Relaxed structures: RbNaH2O2

In RbNaH2O2, every Rb atom was replaced by K, Cs or Tl. Each began in the structure of RbNaH2O2, and the atoms and the lattice relaxed within its symmetry.

KNaH2O2 (Pm), held on the lattice of RbNaH2O2, relaxed in PBEsol (VASP):
{"group": "Pm", "cell": {"a": 4.209, "b": 4.021, "c": 5.918, "beta": 109.56}, "sites": [["H", "1a", 0.949, 0, 0.3918], ["H", "1b", 0.0718, 0.5, 0.6092], ["K", "1b", 0.3204, 0.5, 0.2167], ["Na", "1a", 0.5542, 0, 0.8352], ["O", "1a", 0.8027, 0, 0.2246], ["O", "1b", 0.3019, 0.5, 0.7224]]}
